Relaxed structures: La2YRhPd2Sn3

Films of La2YRhPd2Sn3 with (010) faces were cut to different thicknesses. Each has the bulk's composition, and bare surfaces. Indices refer to the conventional cell of the ordered crystal (Amm2). On the hexagonal axes of the simpler crystal in which Y and La aren't told apart, (010) is of the type {10-10}. The in-plane lattice was held at the bulk's, and all atoms relaxed.

La2YRhPd2Sn3 (Amm2), relaxed in PBEsol:
{"group": "Amm2", "cell": {"a": 4.071, "b": 13.089, "c": 7.513}, "sites": [["La", "4d", 0, 0.2061, 0.9999], ["Pd", "4e", 0.5, 0.1634, 0.2936], ["Rh", "2a", 0, 0, 0.7883], ["Sn", "2b", 0.5, 0, 0.0447], ["Sn", "4e", 0.5, 0.1222, 0.6658], ["Y", "2a", 0, 0, 0.3869]]}

The (010) surface of La2YRhPd2Sn3 (Amm2), 6.5 Å film, relaxed in r2SCAN:
9
Lattice="4.1139 0 0 0 7.5914 0 0 0 18.3945" pbc="T T F"
La 0 3.86 6.625
Pd 2.057 1.564 7.365
Sn 2.057 6.344 7.402
Y 0 0.656 9.197
Sn 2.057 3.562 9.197
Rh 0 5.357 9.197
Pd 2.057 1.564 11.03
Sn 2.057 6.344 10.992
La 0 3.86 11.77

The (010) surface of La2YRhPd2Sn3 (Amm2), 6.5 Å film, relaxed in PBEsol:
9
Lattice="4.0715 0 0 0 7.5132 0 0 0 18.3945" pbc="T T F"
La 0 3.781 6.661
Pd 2.036 1.555 7.334
Sn 2.036 6.288 7.497
Y 0 0.738 9.197
Sn 2.036 3.494 9.197
Rh 0 5.289 9.197
Sn 2.036 6.288 10.897
Pd 2.036 1.555 11.06
La 0 3.781 11.733

The (010) surface of La2YRhPd2Sn3 (Amm2), 13.1 Å film, relaxed in r2SCAN:
18
Lattice="4.1139 0 0 0 7.5914 0 0 0 24.9391" pbc="T T F"
La 0 3.906 6.644
Pd 2.057 1.593 7.277
Sn 2.057 6.384 7.38
Y 0 0.773 9.135
Rh 0 5.372 9.134
Sn 2.057 3.489 9.226
Sn 2.057 6.305 10.736
Pd 2.057 1.53 11.279
La 0 3.758 11.916
La 0 7.553 13.023
Pd 2.057 5.326 13.66
Sn 2.057 2.509 14.203
Sn 2.057 7.285 15.713
Rh 0 1.576 15.805
Y 0 4.568 15.804
Sn 2.057 2.588 17.559
Pd 2.057 5.388 17.662
La 0 0.11 18.295

The (010) surface of La2YRhPd2Sn3 (Amm2), 13.1 Å film, relaxed in PBEsol:
18
Lattice="4.0715 0 0 0 7.5132 0 0 0 24.9391" pbc="T T F"
La 0 3.813 6.697
Pd 2.036 1.575 7.314
Sn 2.036 6.304 7.43
Y 0 0.791 9.176
Rh 0 5.324 9.182
Sn 2.036 3.451 9.267
Sn 2.036 6.253 10.768
Pd 2.036 1.527 11.32
La 0 3.73 11.925
La 0 7.487 13.014
Pd 2.036 5.284 13.619
Sn 2.036 2.497 14.171
Sn 2.036 7.207 15.672
Rh 0 1.568 15.757
Y 0 4.548 15.763
Sn 2.036 2.547 17.509
Pd 2.036 5.331 17.625
La 0 0.056 18.242

The (010) surface of La2YRhPd2Sn3 (Amm2), 19.6 Å film, relaxed in r2SCAN:
27
Lattice="4.1139 0 0 0 7.5914 0 0 0 31.4836" pbc="T T F"
La 0 3.916 6.604
Pd 2.057 1.601 7.235
Sn 2.057 6.392 7.342
Y 0 0.786 9.1
Rh 0 5.382 9.099
Sn 2.057 3.499 9.183
Sn 2.057 6.328 10.697
Pd 2.057 1.546 11.25
La 0 3.779 11.865
La 0 7.564 13.004
Pd 2.057 5.33 13.605
Sn 2.057 2.505 14.135
Rh 0 1.592 15.742
Y 0 4.625 15.742
Sn 2.057 7.244 15.742
Sn 2.057 2.505 17.348
Pd 2.057 5.33 17.879
La 0 7.564 18.48
La 0 3.779 19.619
Pd 2.057 1.546 20.234
Sn 2.057 6.328 20.787
Sn 2.057 3.499 22.3
Y 0 0.786 22.384
Rh 0 5.382 22.385
Sn 2.057 6.392 24.141
Pd 2.057 1.601 24.248
La 0 3.916 24.879

The (010) surface of La2YRhPd2Sn3 (Amm2), 19.6 Å film, relaxed in PBEsol:
27
Lattice="4.0715 0 0 0 7.5132 0 0 0 31.4836" pbc="T T F"
La 0 3.82 6.699
Pd 2.036 1.578 7.312
Sn 2.036 6.306 7.436
Y 0 0.8 9.18
Rh 0 5.329 9.19
Sn 2.036 3.456 9.265
Sn 2.036 6.272 10.768
Pd 2.036 1.54 11.332
La 0 3.749 11.915
La 0 7.492 13.034
Pd 2.036 5.287 13.618
Sn 2.036 2.488 14.143
Rh 0 1.577 15.742
Y 0 4.595 15.742
Sn 2.036 7.169 15.742
Sn 2.036 2.488 17.341
Pd 2.036 5.287 17.866
La 0 7.492 18.45
La 0 3.749 19.568
Pd 2.036 1.54 20.152
Sn 2.036 6.272 20.715
Sn 2.036 3.456 22.218
Y 0 0.8 22.304
Rh 0 5.329 22.293
Sn 2.036 6.306 24.047
Pd 2.036 1.578 24.171
La 0 3.82 24.785
